KRb3F2Cl2 (Pm)

This crystal was modelled from Tl2FCl (Pma2; itself made from TlF by substitution) by replacing Tl by Rb, then replacing 25% of the Rb by K in an ordered pattern.

Method
Structure relaxed by PBE in the program GPAW. Also run on that structure: the hybrid HSE06@PBE (GPAW) and r2SCAN (VASP). Relaxed separately: the machine-learned potential PET-MAD-S 1.6.

Computing times, on virtual CPUs of a shared server
Method | k-points | One run
PBE (GPAW) | 4×4×4 | 3.9 min on 4 CPUs
r2SCAN (VASP) | 4×4×4 | not given
HSE06@PBE (GPAW) | 3×3×2 | 3.3 min on 2 CPUs
PET-MAD-S 1.6 | n/a | under 1 s on 1 CPU
One run is the wall time to compute the 8-atom cell from scratch, at fixed geometry with those k-points, plus any analysis of its bands, orbitals and charges, which differs between methods.

A machine-learned potential finds that this structure, once disturbed, distorts and gains at least 30 meV per atom.

Properties
Property | Method and value
Band gap (eV) | PBE gives 4.66, HSE06@PBE gives 6.29, r2SCAN gives 5.28
Volume per atom (Å³) | PBE gives 32.25, PET-MAD-S 1.6 gives 30.64
Harmonic-mean electron mass (m_e) | PBE gives 0.508

In PBE the gap is direct; the valence edge is mainly F p.

Stability
At 0 K, PET-MAD-S 1.6 finds it unstable, with imaginary vibration at the zone centre (down to 98i cm⁻¹).

Structure
The crystal is monoclinic, Pm (No. 6), with a = 6.189 Å, b = 6.319 Å, c = 6.597 Å, β = 90.2°. Its sites are F 1a (0.769, 0, 0.294), 1b (0.771, 1/2, 0.687); Cl 1b (0.253, 1/2, 0.244), 1a (0.251, 0, 0.763); K 1b (0.751, 1/2, 0.302); Rb 1a (0.227, 0, 0.256), 1b (0.227, 1/2, 0.747), 1a (0.749, 0, 0.707). K has 2 Cl at 3.10 to 3.13 and 3 F at 2.54 to 3.16 Å.